Relaxed structures: MnFe3Co

One point defect at a time was put into MnFe3Co: Fe vacancy (next to 4 Fe and 4 Mn); Fe vacancy (next to 4 Co and 4 Fe). The perfect cell has 25 atoms. Its lattice was held, and the atoms relaxed.

MnFe3Co (I4mm), spin-polarized, relaxed in PBEsol (Quantum ESPRESSO):
{"group": "I4mm", "cell": {"a": 2.781, "c": 14.068}, "sites": [["Co", "2a", 0, 0, 0.6], ["Fe", "2a", 0, 0, 0.1999], ["Fe", "2a", 0, 0, 0.8013], ["Fe", "2a", 0, 0, 0], ["Mn", "2a", 0, 0, 0.3988]]}

A neutral Fe vacancy (next to 4 Fe and 4 Mn) in MnFe3Co (I4mm), 25-atom cell, spin-polarized, relaxed in PBEsol (Quantum ESPRESSO):
{"group": "I4", "cell": {"a": 6.219, "c": 14.068}, "sites": [["Co", "2a", 0, 0, 0.6032], ["Co", "8c", 0.0996, 0.6975, 0.0988], ["Fe", "2a", 0, 0, 0.0002], ["Fe", "2a", 0, 0, 0.196], ["Fe", "8c", 0.0929, 0.7, 0.8985], ["Fe", "8c", 0.0981, 0.7109, 0.4968], ["Fe", "8c", 0.0996, 0.6975, 0.7007], ["Mn", "2a", 0, 0, 0.8021], ["Mn", "8c", 0.0974, 0.7136, 0.3052]]}

A neutral Fe vacancy (next to 4 Co and 4 Fe) in MnFe3Co (I4mm), 25-atom cell, spin-polarized, relaxed in PBEsol (Quantum ESPRESSO):
{"group": "I4", "cell": {"a": 6.219, "c": 14.068}, "sites": [["Co", "2a", 0, 0, 0.7998], ["Co", "8c", 0.1004, 0.7049, 0.2988], ["Fe", "2a", 0, 0, 0.4003], ["Fe", "2a", 0, 0, 0.5988], ["Fe", "8c", 0.0986, 0.6981, 0.7003], ["Fe", "8c", 0.0988, 0.7074, 0.1002], ["Fe", "8c", 0.0988, 0.6981, 0.8986], ["Mn", "2a", 0, 0, 0.9994], ["Mn", "8c", 0.0999, 0.6979, 0.5025]]}
